Tetragonal NaSr4Fe10P10 from first principles

The starting structure is that of NaSr4Fe10As10 (I4/m), with As replaced by P.

Method
VASP relaxed the atoms and the lattice in PBE, with PBE PAW potentials (Na_pv, P, Fe_pv, Sr_sv), a 520 eV cutoff, Gaussian smearing of 0.1 eV and 4×4×4 k-points along the computed cell's own vectors. The spins are collinear and spin–orbit coupling is left out, so no moment has an orbital part. An atom's moment is the part within a sphere round it, so the atoms' moments needn't add up to the cell's.

Computing times, on virtual CPUs of a shared Intel Xeon server
Method | k-points | Work | Runs | Total CPU time
PBE (VASP) | 4×4×4 | 1 cell of 25 atoms, relaxed | 4 | 5.1 h
A total includes any relaxation, mostly from another method's geometry, and further runs for band edges, spin states, other properties or references, whose cells and meshes can differ.

The PBE formation energy is against the pure elements, each relaxed by the same method, and has no fitted corrections. In a test on known compounds, such values lay typically 0.05 eV per atom from measured enthalpies, and over 0.18 in one case of ten. It doesn't show whether the crystal is stable against other compounds.

Structure
The crystal is tetragonal, I4/m (No. 87), with a = 8.501 Å, c = 11.340 Å. These and the sites are of the conventional cell, and the computed one has 25 atoms.

Element | Site | Position | Spin moment in PBE (μB)
Na | 2a | 0, 0, 0 | 0.00
P | 16i | 0.3004, 0.1005, 0.1534 | 0.00
P | 4e | 0, 0, 0.3462 | 0.00
Fe | 16i | 0.0997, 0.1998, 0.2495 | 0.00
Fe | 4d | 0, 1/2, 1/4 | 0.00
Sr | 8h | 0.1979, 0.3940, 0 | 0.00

Results
Net spin moment of the 25-atom cell: PBE gives 0.00 μB
Formation energy: PBE gives −0.782 eV/atom
Volume: PBE gives 16.39 Å³ per atom

In PBE the state given has no atom with a moment of 0.1 μB or more, and no gap or one of under 0.1 eV. Its spins started with sizes of 3 μB on Fe. The crystal was first relaxed from a start with parallel spins, and two other patterns of signs were then tried at that geometry. Both ended with much the same moments as the first. An order that wasn't tried may lie lower. The relaxation kept the symmetry of the atoms and their starting spins. Any distortions of under 0.02 Å were then averaged out.